Tetragonal Fe5Ga4Sn from first principles

Fe5Ga4Sn was derived from Co5Ga4Ge (P4/mmm) by replacing Ge by Sn, then replacing Co by Fe.

The geometry is from PBEsol (our DFT code, 420 eV cutoff) under symmetry constraints. Single-point runs followed with r2SCAN (GPAW) and LDA (VASP). Values from the machine-learned potential PET-OMat-S follow a separate relaxation.

Computing times, on virtual CPUs of a shared AMD EPYC server
Method | k-points | One run
PBEsol (our DFT code) | 12×12×2 | 85 s on 1 CPU
LDA (VASP) | 12×12×2 | not given
r2SCAN (GPAW) | 12×12×2 | not given
HSE06 (our DFT code) | 11×11×2 | 67 s on 12 CPUs
PET-OMat-S | n/a | under 1 s on 1 CPU
PBEsol+DMFT (w2dynamics) | 12×12×2 | not given
One run is the wall time to compute the 10-atom cell from scratch, at fixed geometry with those k-points, plus any analysis of its bands, orbitals and charges, which differs between methods. DMFT's k-points and times are for primitive cells, which can have fewer atoms, and one run covers its bands and all the iterations of its loop.

A machine-learned potential finds that this structure, once disturbed, distorts and gains at least 8 meV per atom. The density of states is a broadened average over interpolated bands, and can be 20% or more from the value at the Fermi level itself. Bulk Fe5Ga4Sn was computed with parallel spins. At its relaxed geometry under PBEsol, the lower of two antiparallel starts ends within 15 meV per magnetic atom, so the true order is left open.

The crystal is tetragonal (P4/mmm). Its primitive cell in extended XYZ format, in Å:
10
Lattice="2.9209 0 0 0 2.9209 0 0 0 14.3202" pbc="T T T"
Fe 0 0 0
Fe 0 0 2.763
Fe 0 0 11.557
Fe 0 0 5.556
Fe 0 0 8.764
Ga 1.46 1.46 1.387
Ga 1.46 1.46 12.933
Ga 1.46 1.46 4.167
Ga 1.46 1.46 10.154
Sn 1.46 1.46 7.16

At 0 K, PBEsol finds no imaginary vibration at the zone centre, though PET-OMat-S finds it unstable, with imaginary vibration in a supercell of 40 atoms (down to 114i cm⁻¹).

Property | PBEsol | PET-OMat-S | r2SCAN | LDA
Formation energy (eV/atom) | −0.041 | 0.047 | n/a | n/a
Spin moment per atom (μB) | 0.26 | n/a | 0.97 | 0.01
Volume per atom (Å³) | 12.22 | 12.96 | n/a | n/a
Bulk modulus (GPa) | 189 | 108 | n/a | n/a
Density of states at E_F (states/eV per atom) | 1.01 | n/a | 0.78 | 1.25
Shear modulus (GPa) | 88 | 42 | n/a | n/a

It has no band gap in PBEsol, and the states at the Fermi level are mainly Fe d. Dynamical mean-field theory (PBEsol+DMFT in w2dynamics; U = 6.6 eV and J = 0.82 eV on Fe d) describes the paramagnet at 600 K. Such results depend on U and J. The paramagnet is a Fermi liquid. It has a mass enhancement of 1.9 and unscreened d moments of up to 0.8 μB.